Relaxed structures: Mg3Pt2PdGa3

Films of Mg3Pt2PdGa3 with (10-10) faces were cut to different thicknesses. Each has the bulk's composition, and bare surfaces. Indices refer to the conventional cell of the ordered crystal (P-62m). The in-plane lattice was held at the bulk's, and all atoms relaxed.

Mg3Pt2PdGa3 (P-62m), relaxed in r2SCAN:
{"group": "P-62m", "cell": {"a": 6.94, "c": 3.61}, "sites": [["Ga", "3g", 0, 0.7328, 0.5], ["Mg", "3f", 0, 0.4004, 0], ["Pd", "1a", 0, 0, 0], ["Pt", "2d", "1/3", "2/3", 0.5]]}

Mg3Pt2PdGa3 (P-62m), relaxed in PBEsol:
{"group": "P-62m", "cell": {"a": 6.952, "c": 3.558}, "sites": [["Ga", "3g", 0, 0.7318, 0.5], ["Mg", "3f", 0, 0.3985, 0], ["Pd", "1a", 0, 0, 0], ["Pt", "2d", "1/3", "2/3", 0.5]]}

The (10-10) surface of Mg3Pt2PdGa3 (P-62m), 6.0 Å film, relaxed in r2SCAN:
9
Lattice="3.6073 0 0 0 6.9419 0 0 0 17.7991" pbc="T T F"
Mg 0 5 6.636
Pt 1.804 6.922 7.035
Ga 1.804 2.482 7.229
Mg 0 0.673 8.9
Pd 0 3.431 8.9
Ga 1.804 5.268 8.9
Ga 1.804 2.482 10.57
Pt 1.804 6.922 10.764
Mg 0 5 11.164

The (10-10) surface of Mg3Pt2PdGa3 (P-62m), 6.0 Å film, relaxed in PBEsol:
9
Lattice="3.5585 0 0 0 6.9524 0 0 0 17.7991" pbc="T T F"
Mg 0 5 6.615
Pt 1.779 6.936 7.025
Ga 1.779 2.473 7.235
Mg 0 0.684 8.9
Pd 0 3.446 8.9
Ga 1.779 5.293 8.9
Ga 1.779 2.473 10.564
Pt 1.779 6.936 10.774
Mg 0 5 11.184

The (10-10) surface of Mg3Pt2PdGa3 (P-62m), 12.0 Å film, relaxed in r2SCAN:
18
Lattice="3.6073 0 0 0 6.9419 0 0 0 23.8201" pbc="T T F"
Mg 0 5.067 6.656
Pt 1.804 0.001 7.083
Ga 1.804 2.489 7.229
Pd 0 3.449 8.881
Mg 0 0.67 8.966
Ga 1.804 5.298 8.96
Ga 1.804 2.504 10.474
Pt 1.804 6.922 10.954
Mg 0 4.838 11.303
Mg 0 1.367 12.517
Pt 1.804 3.451 12.866
Ga 1.804 5.975 13.346
Ga 1.804 1.827 14.86
Mg 0 4.141 14.854
Pd 0 6.92 14.939
Ga 1.804 5.96 16.591
Pt 1.804 3.472 16.738
Mg 0 1.596 17.165

The (10-10) surface of Mg3Pt2PdGa3 (P-62m), 12.0 Å film, relaxed in PBEsol:
18
Lattice="3.5585 0 0 0 6.9524 0 0 0 23.8201" pbc="T T F"
Mg 0 5.056 6.633
Pt 1.779 0 7.07
Ga 1.779 2.479 7.226
Pd 0 3.46 8.876
Mg 0 0.684 8.961
Ga 1.779 5.314 8.956
Ga 1.779 2.513 10.482
Pt 1.779 6.937 10.948
Mg 0 4.843 11.296
Mg 0 1.367 12.525
Pt 1.779 3.461 12.872
Ga 1.779 5.989 13.338
Ga 1.779 1.838 14.864
Mg 0 4.16 14.859
Pd 0 6.936 14.944
Ga 1.779 5.955 16.594
Pt 1.779 3.476 16.75
Mg 0 1.58 17.187

The (10-10) surface of Mg3Pt2PdGa3 (P-62m), 18.1 Å film, relaxed in r2SCAN:
27
Lattice="3.6073 0 0 0 6.9419 0 0 0 29.8411" pbc="T T F"
Mg 0 5.085 6.672
Pt 1.804 0.008 7.094
Ga 1.804 2.49 7.266
Pd 0 3.462 8.879
Mg 0 0.687 8.985
Ga 1.804 5.313 8.974
Ga 1.804 2.523 10.498
Pt 1.804 6.93 10.951
Mg 0 4.826 11.317
Mg 0 1.381 12.524
Pt 1.804 3.443 12.902
Ga 1.804 5.975 13.336
Ga 1.804 1.857 14.921
Mg 0 4.143 14.921
Pd 0 6.94 14.921
Ga 1.804 5.975 16.506
Pt 1.804 3.443 16.939
Mg 0 1.381 17.317
Mg 0 4.826 18.524
Pt 1.804 6.93 18.89
Ga 1.804 2.523 19.343
Mg 0 0.687 20.857
Ga 1.804 5.313 20.868
Pd 0 3.462 20.962
Ga 1.804 2.49 22.575
Pt 1.804 0.008 22.747
Mg 0 5.085 23.169

The (10-10) surface of Mg3Pt2PdGa3 (P-62m), 18.1 Å film, relaxed in PBEsol:
27
Lattice="3.5585 0 0 0 6.9524 0 0 0 29.8411" pbc="T T F"
Mg 0 5.066 6.643
Pt 1.779 0.003 7.08
Ga 1.779 2.48 7.251
Pd 0 3.467 8.874
Mg 0 0.697 8.973
Ga 1.779 5.324 8.967
Ga 1.779 2.528 10.499
Pt 1.779 6.942 10.944
Mg 0 4.833 11.304
Mg 0 1.383 12.529
Pt 1.779 3.456 12.902
Ga 1.779 5.988 13.327
Pd 0 0.006 14.921
Ga 1.779 1.871 14.921
Mg 0 4.168 14.921
Ga 1.779 5.988 16.514
Pt 1.779 3.456 16.939
Mg 0 1.383 17.312
Mg 0 4.833 18.537
Pt 1.779 6.942 18.897
Ga 1.779 2.528 19.342
Mg 0 0.697 20.868
Ga 1.779 5.324 20.874
Pd 0 3.467 20.967
Ga 1.779 2.48 22.59
Pt 1.779 0.003 22.761
Mg 0 5.066 23.198
